NbOsBi (F-43m)

This crystal was modelled from NbOsSb (F-43m) by replacing Sb by Bi.

Structure relaxed by r2SCAN in the program VASP. Relaxed separately: the hybrid HSE06 (VASP) and PBEsol (VASP).

Computing times, on virtual CPUs of a shared Intel Xeon server
Method | k-points | One run
r2SCAN (VASP) | 9×9×9 | not given
PBEsol (VASP) | 9×9×9 | not given
mTASK (VASP) | 9×9×9 | not given
MS2 (GPAW) | 9×9×9 | 62 s on 2 CPUs
HSE12 (VASP) | 4×4×4 | not given
HSE06 (VASP) | 4×4×4 | not given
PBEsol+DMFT (w2dynamics) | 16×16×16 | not given
One run is the wall time to compute the 3-atom cell from scratch, at fixed geometry with those k-points, plus any analysis of its bands, orbitals and charges, which differs between methods. Semilocal runs correct the energies, forces and stresses of HSE12 (VASP) and HSE06 (VASP) for a coarse k-mesh, and a single run's time leaves them out. DMFT's k-points and times are for primitive cells, which can have fewer atoms, and one run covers its bands and all the iterations of its loop.

Spin-orbit coupling is left out of the properties listed below, though the crystal holds Bi and Os. For the thermal conductivity, force constants were fitted to randomly displaced supercells, with k-meshes of their own, for the phonons' Boltzmann equation with three-phonon, four-phonon and isotope scattering. The crystal is perfect, ordered and at its 0 K volume, and conduction and scattering by electrons are left out. With r2SCAN or PBEsol, half of about 90 measured crystals came within a fifth and nine in ten within a factor of 2, not counting the softest and most anharmonic, for which no value is given. Where no program gave Born charges under r2SCAN, PBEsol's were used, which in eleven tests changed a value by up to 4%. A learned potential lacks long-range dipole forces, and is typically 10 to 25% from DFT. The HSE06 k-mesh is coarse, which can put its gap about 0.05 eV off.

data_NbOsBi
_symmetry_space_group_name_H-M 'F-43m'
_symmetry_Int_Tables_number 216
_cell_length_a 6.316
_cell_length_b 6.316
_cell_length_c 6.316
_cell_angle_alpha 90
_cell_angle_beta 90
_cell_angle_gamma 90
loop_
_atom_site_label
_atom_site_fract_x
_atom_site_fract_y
_atom_site_fract_z
Nb1 0 0 0
Bi1 0 0 0.5
Os1 0.25 0.25 0.25

Property | Method and value
Band gap (eV) | r2SCAN gives 0.56, HSE06 gives 1.03, PBEsol gives 0.28
Formation energy (eV/atom) | r2SCAN gives 0.004, HSE06 gives −0.084, PBEsol gives 0.121
Volume per atom (Å³) | r2SCAN gives 21.00, HSE06 gives 20.62, PBEsol gives 20.64
Mean lattice thermal conductivity at 300 K (W/(m K)) | r2SCAN gives 13.5

In r2SCAN the gap is indirect; the valence edge is mainly Os d and Nb d; the conduction edge is mainly Nb d. Dynamical mean-field theory (PBEsol+DMFT in w2dynamics; U = 3 eV and J = 0.48 eV on Nb d) describes the paramagnet at 600 K. Such results depend on U and J, and a gap is typically 0.6 eV off. The paramagnet is an insulator, whose states are 32% Nb d just below the gap and 75% just above. It has a gap of about 0.4 eV and no large unscreened d moment.

At 0 K, r2SCAN finds no imaginary vibration at the zone centre.